Relaxed structures: VTaC2

In VTaC2, one Ta atom in 8 was replaced by Mn, Mo or W. All runs used one cell of 32 atoms, in which the atoms and the lattice relaxed.

Mn substituting for Ta in VTaC2 (I41/amd), 1 in 8, spin-polarized, relaxed in PBEsol (Quantum ESPRESSO):
{"group": "I-42m", "cell": {"a": 6.063, "c": 17.061}, "sites": [["C", "4e", 0, 0, 0.1228], ["C", "4e", 0, 0, 0.3733], ["C", "8h", 0, 0.5, 0.1224], ["C", "8i", 0.2435, 0.2435, 0.003], ["C", "8i", 0.2499, 0.2499, 0.2483], ["Mn", "2a", 0, 0, 0], ["Ta", "2b", 0, 0, 0.5], ["Ta", "4d", 0, 0.5, 0.25], ["Ta", "8i", 0.2469, 0.2469, 0.8765], ["V", "4c", 0, 0.5, 0], ["V", "4e", 0, 0, 0.2536], ["V", "8i", 0.246, 0.246, 0.1245]]}

Mo substituting for Ta in VTaC2 (I41/amd), 1 in 8, relaxed in PBEsol (Quantum ESPRESSO):
{"group": "I-42m", "cell": {"a": 6.086, "c": 17.115}, "sites": [["C", "4e", 0, 0, 0.127], ["C", "4e", 0, 0, 0.3723], ["C", "8h", 0, 0.5, 0.1226], ["C", "8i", 0.2492, 0.2492, 0.0026], ["C", "8i", 0.2497, 0.2497, 0.2479], ["Mo", "2a", 0, 0, 0], ["Ta", "2b", 0, 0, 0.5], ["Ta", "4d", 0, 0.5, 0.25], ["Ta", "8i", 0.2488, 0.2488, 0.8757], ["V", "4c", 0, 0.5, 0], ["V", "4e", 0, 0, 0.2516], ["V", "8i", 0.243, 0.243, 0.1243]]}

W substituting for Ta in VTaC2 (I41/amd), 1 in 8, relaxed in PBEsol (Quantum ESPRESSO):
{"group": "I-42m", "cell": {"a": 6.086, "c": 17.119}, "sites": [["C", "4e", 0, 0, 0.1264], ["C", "4e", 0, 0, 0.3723], ["C", "8h", 0, 0.5, 0.1226], ["C", "8i", 0.2486, 0.2486, 0.0025], ["C", "8i", 0.2498, 0.2498, 0.2479], ["Ta", "2b", 0, 0, 0.5], ["Ta", "4d", 0, 0.5, 0.25], ["Ta", "8i", 0.2492, 0.2492, 0.8754], ["V", "4c", 0, 0.5, 0], ["V", "4e", 0, 0, 0.2505], ["V", "8i", 0.246, 0.246, 0.1248], ["W", "2a", 0, 0, 0]]}
